Relaxed structures: Cs2NiO2

Biaxial strain was applied to Cs2NiO2 in the (001) plane. Positive strain is tensile. Indices refer to the conventional cell of the ordered crystal (I4/mmm). The atoms and the rest of the lattice relaxed, so that the only stress is the imposed one.

Cs2NiO2 (I4/mmm), -0.8% biaxial strain in the (001) plane, spin-polarized, relaxed in PBEsol (VASP):
{"group": "I4/mmm", "cell": {"a": 4.318, "c": 13.469}, "sites": [["Cs", "4e", 0, 0, 0.351], ["Ni", "2a", 0, 0, 0], ["O", "4e", 0, 0, 0.1249]]}

Cs2NiO2 (I4/mmm), -1.6% biaxial strain in the (001) plane, spin-polarized, relaxed in PBEsol (VASP):
{"group": "I4/mmm", "cell": {"a": 4.283, "c": 13.558}, "sites": [["Cs", "4e", 0, 0, 0.3505], ["Ni", "2a", 0, 0, 0], ["O", "4e", 0, 0, 0.1241]]}

Cs2NiO2 (I4/mmm), -2.4% biaxial strain in the (001) plane, spin-polarized, relaxed in PBEsol (VASP):
{"group": "I4/mmm", "cell": {"a": 4.248, "c": 13.656}, "sites": [["Cs", "4e", 0, 0, 0.3501], ["Ni", "2a", 0, 0, 0], ["O", "4e", 0, 0, 0.1232]]}

Cs2NiO2 (I4/mmm), -2.4% biaxial strain in the (001) plane, other dimensions held, spin-polarized, relaxed in PBEsol (VASP):
{"group": "I4/mmm", "cell": {"a": 4.248, "c": 13.395}, "sites": [["Cs", "4e", 0, 0, 0.3504], ["Ni", "2a", 0, 0, 0], ["O", "4e", 0, 0, 0.1254]]}
